Relaxed structures: YMnFeGe2

Films of YMnFeGe2 with (100) faces were cut to different thicknesses. Each has the bulk's composition, and bare surfaces. The in-plane lattice was held at the bulk's, and all atoms relaxed.

YMnFeGe2 (I-4m2), spin-polarized, relaxed in r2SCAN:
{"group": "I-4m2", "cell": {"a": 3.974, "c": 10.948}, "sites": [["Fe", "2d", 0, 0.5, 0.75], ["Ge", "4e", 0, 0, 0.386], ["Mn", "2c", 0, 0.5, 0.25], ["Y", "2a", 0, 0, 0]]}

The (100) surface of YMnFeGe2 (I-4m2), 3.9 Å film, spin-polarized, relaxed in r2SCAN:
10
Lattice="3.9739 0 0 0 10.9473 0 0 0 14.9428" pbc="T T F"
Ge 1.987 1.339 6.012
Mn 0 2.771 6.269
Ge 1.987 9.384 6.376
Fe 0 8.289 6.969
Y 1.987 5.585 7.153
Y 0 0.112 7.79
Fe 1.987 2.816 7.974
Ge 0 3.91 8.567
Mn 1.987 8.245 8.674
Ge 0 6.813 8.93

The (100) surface of YMnFeGe2 (I-4m2), 3.9 Å film, spin-polarized, relaxed in PBEsol:
10
Lattice="3.8856 0 0 0 10.4789 0 0 0 14.9428" pbc="T T F"
Ge 1.943 1.164 5.846
Mn 0 2.638 6.145
Ge 1.943 8.934 6.497
Y 1.943 5.488 7.084
Fe 0 7.973 7.293
Fe 1.943 2.734 7.65
Y 0 0.248 7.858
Ge 0 3.694 8.446
Mn 1.943 7.878 8.798
Ge 0 6.403 9.097

The (100) surface of YMnFeGe2 (I-4m2), 5.8 Å film, spin-polarized, relaxed in r2SCAN:
15
Lattice="3.9739 0 0 0 10.9473 0 0 0 16.8857" pbc="T T F"
Ge 1.987 1.267 6.386
Ge 1.987 9.628 6.374
Mn 0 2.684 6.507
Y 1.987 5.453 6.627
Fe 0 8.433 6.782
Fe 1.987 2.685 8.443
Ge 0 4.186 8.443
Ge 0 6.673 8.443
Mn 1.987 8.174 8.443
Y 0 10.929 8.443
Fe 0 8.433 10.104
Y 1.987 5.453 10.258
Mn 0 2.684 10.379
Ge 1.987 1.267 10.5
Ge 1.987 9.628 10.512

The (100) surface of YMnFeGe2 (I-4m2), 5.8 Å film, spin-polarized, relaxed in PBEsol:
15
Lattice="3.8856 0 0 0 10.4789 0 0 0 16.8857" pbc="T T F"
Ge 1.943 1.263 6.387
Ge 1.943 9.185 6.374
Mn 0 2.582 6.598
Y 1.943 5.215 6.588
Fe 0 8.009 6.864
Y 0 0.013 8.443
Fe 1.943 2.609 8.443
Ge 0 3.983 8.443
Ge 0 6.382 8.443
Mn 1.943 7.86 8.443
Fe 0 8.009 10.022
Mn 0 2.582 10.287
Y 1.943 5.215 10.297
Ge 1.943 1.263 10.498
Ge 1.943 9.185 10.511

The (100) surface of YMnFeGe2 (I-4m2), 7.8 Å film, spin-polarized, relaxed in r2SCAN:
20
Lattice="3.9739 0 0 0 10.9473 0 0 0 18.8285" pbc="T T F"
Ge 1.987 1.26 6.313
Ge 1.987 9.581 6.325
Mn 0 2.679 6.483
Y 1.987 5.556 6.675
Fe 0 8.356 6.751
Y 0 10.917 8.292
Fe 1.987 2.723 8.391
Ge 0 4.225 8.411
Ge 0 6.704 8.521
Mn 1.987 8.21 8.483
Ge 1.987 1.23 10.307
Mn 0 2.736 10.345
Fe 0 8.197 10.437
Ge 1.987 9.698 10.418
Y 1.987 5.443 10.537
Fe 1.987 2.882 12.077
Y 0 0.083 12.154
Mn 1.987 8.152 12.346
Ge 0 4.108 12.503
Ge 0 6.734 12.516

The (100) surface of YMnFeGe2 (I-4m2), 7.8 Å film, spin-polarized, relaxed in PBEsol:
20
Lattice="3.8856 0 0 0 10.4789 0 0 0 18.8285" pbc="T T F"
Ge 1.943 1.286 6.293
Ge 1.943 9.106 6.301
Mn 0 2.63 6.643
Y 1.943 5.321 6.757
Fe 0 7.884 6.845
Y 0 10.461 8.21
Fe 1.943 2.674 8.306
Mn 1.943 7.815 8.374
Ge 0 3.982 8.585
Ge 0 6.475 8.707
Ge 1.943 1.236 10.121
Ge 1.943 9.221 10.243
Mn 0 2.576 10.455
Fe 0 7.913 10.522
Y 1.943 5.222 10.619
Fe 1.943 2.644 11.984
Y 0 0.081 12.072
Mn 1.943 7.869 12.185
Ge 0 3.867 12.528
Ge 0 6.526 12.536
